Relaxed structures: BaSrHf2O6

In BaSrHf2O6, every Hf atom was replaced by Ti or Zr. Each began in the structure of BaSrHf2O6, and the atoms and the lattice relaxed within its symmetry.

BaSrTi2O6 (P4/mmm), held on the lattice of BaSrHf2O6, relaxed in PBE (GPAW):
{"group": "P4/mmm", "cell": {"a": 5.919, "c": 4.184}, "sites": [["Ba", "1d", 0.5, 0.5, 0.5], ["O", "2e", 0, 0.5, 0.5], ["O", "4j", 0.2473, 0.2473, 0], ["Sr", "1b", 0, 0, 0.5], ["Ti", "2f", 0, 0.5, 0]]}
